Tetragonal HfRuRh2B from first principles

This crystal was modelled from ScRuRh2B (P4/mmm) by replacing Sc by Hf.

Our DFT code relaxed the cell in r2SCAN, with our DFT code's soft PAW datasets, plane waves to 500 eV, Gaussian smearing of 0.1 eV. A copy was also relaxed with PBEsol (our DFT code).

Computing times, on virtual CPUs of a shared AMD EPYC server
Method | k-points | One run
r2SCAN (our DFT code) | 10×10×10 | 49 s on 1 CPU
PBEsol (our DFT code) | 10×10×10 | 27 s on 1 CPU
revTPSS (VASP) | 10×10×10 | not given
OFR2 (VASP) | 10×10×10 | not given
HSE06 (our DFT code) | 8×8×8 | 46 s on 4 CPUs
HSE12+SOC (our DFT code) | 8×8×8 | 85 s on 16 CPUs
RPA@r2SCAN (VASP) | n/a | not given
One run is the wall time to compute the 5-atom cell from scratch, at fixed geometry with those k-points, plus any analysis of its bands, orbitals and charges, which differs between methods. The RPA's time for a cell covers about twenty starts of its program, on the primitive cell and several k-meshes, which count as one run.

The plasma energy is the unscreened one, from the bands' slopes on the Fermi surface, which was sampled on a fine grid of its own, and not on the k-mesh. It is not the plasmon's energy, which is shifted by transitions between bands. Among metals that have been measured, Drude fits to optical data mostly come within 10% of such values for simple and noble metals. They are up to about 40% lower for transition metals and their compounds, and lower still for strongly correlated ones. The mean over directions is a root mean square. Spin-orbit coupling can matter with Hf: in tests on metals with 5d elements, it lowered the plasma energy by 5% typically and 17% at most. The resistivity is only the part that phonons cause in a perfect, ordered crystal, by the Boltzmann equation with harmonic phonons and no thermal expansion. In tests, half of 74 compounds measured 1.1 to 2 times r2SCAN's value, or 1.2 to 2.1 times PBEsol's, in part from their defects. A quarter measured more, carbides often several times as much, and a few about a third less than was computed. Spin-orbit coupling is left out, and can matter with Hf: in tests with Ta, W, Re, Ir and Pt, leaving it out put the resistivity 4 to 36% low. The mean over directions is the inverse of the mean conductivity, and is near a polycrystal's value.

data_HfRuRh2B
_symmetry_space_group_name_H-M 'P4/mmm'
_symmetry_Int_Tables_number 123
_cell_length_a 4.077
_cell_length_b 4.077
_cell_length_c 4.122
_cell_angle_alpha 90
_cell_angle_beta 90
_cell_angle_gamma 90
loop_
_atom_site_label
_atom_site_fract_x
_atom_site_fract_y
_atom_site_fract_z
B1 0.5 0.5 0.5
Hf1 0 0 0
Ru1 0.5 0.5 0
Rh1 0 0.5 0.5

Formation energy (eV/atom): r2SCAN gives −0.712, PBEsol gives −0.673
Volume per atom (Å³): r2SCAN gives 13.70, PBEsol gives 13.52
Resistivity from phonons at 300 K (mean over directions), in μΩ cm: r2SCAN gives 37.9, PBEsol gives 32.3
Drude plasma energy (mean over directions), in eV: r2SCAN gives 3.53, PBEsol gives 3.62

It has no band gap in r2SCAN, and the states at the Fermi level are mainly Rh d and Ru d. It has none in HSE06 or HSE12+SOC either.

At 0 K, r2SCAN finds no imaginary vibration in a supercell of 135 atoms. The RPA's numerical error is about 5 meV per atom in a crystal with a clear gap and 15 in one without, or at times three times that, so it doesn't resolve smaller differences. In RPA@r2SCAN (VASP), at the r2SCAN geometry, this crystal's formation energy from the elements is −0.653 eV/atom.